Relaxed structures: CdHg3S2Te2

In CdHg3S2Te2, every Hg atom was replaced by Mg or Zn. Each began in the structure of CdHg3S2Te2, and the atoms and the lattice relaxed within its symmetry.

CdHg3S2Te2 (R3m), relaxed in vdW-DF-cx (SIESTA):
{"group": "R3m", "cell": {"a": 4.358, "c": 42.582}, "sites": [["Cd", "3a", 0, 0, 0.7504], ["Hg", "3a", 0, 0, 0.2491], ["Hg", "3a", 0, 0, 0.5091], ["Hg", "3a", 0, 0, 0.9907], ["S", "3a", 0, 0, 0.3093], ["S", "3a", 0, 0, 0.5683], ["Te", "3a", 0, 0, 0.0571], ["Te", "3a", 0, 0, 0.816]]}

CdMg3S2Te2 (R3m), relaxed in PBEsol (VASP):
{"group": "R3m", "cell": {"a": 4.281, "c": 42.103}, "sites": [["Cd", "3a", 0, 0, 0.2491], ["Mg", "3a", 0, 0, 0.0102], ["Mg", "3a", 0, 0, 0.4898], ["Mg", "3a", 0, 0, 0.7499], ["S", "3a", 0, 0, 0.4317], ["S", "3a", 0, 0, 0.6919], ["Te", "3a", 0, 0, 0.1831], ["Te", "3a", 0, 0, 0.9441]]}

CdMg3S2Te2 (R3m), relaxed in vdW-DF-cx (SIESTA):
{"group": "R3m", "cell": {"a": 4.303, "c": 42.485}, "sites": [["Cd", "3a", 0, 0, 0.2492], ["Mg", "3a", 0, 0, 0.0095], ["Mg", "3a", 0, 0, 0.4903], ["Mg", "3a", 0, 0, 0.7499], ["S", "3a", 0, 0, 0.4321], ["S", "3a", 0, 0, 0.6917], ["Te", "3a", 0, 0, 0.1835], ["Te", "3a", 0, 0, 0.9437]]}

CdZn3S2Te2 (R3m), relaxed in vdW-DF-cx (SIESTA):
{"group": "R3m", "cell": {"a": 4.095, "c": 40.896}, "sites": [["Cd", "3a", 0, 0, 0.2475], ["S", "3a", 0, 0, 0.4315], ["S", "3a", 0, 0, 0.6932], ["Te", "3a", 0, 0, 0.1801], ["Te", "3a", 0, 0, 0.9476], ["Zn", "3a", 0, 0, 0.0121], ["Zn", "3a", 0, 0, 0.4878], ["Zn", "3a", 0, 0, 0.7501]]}
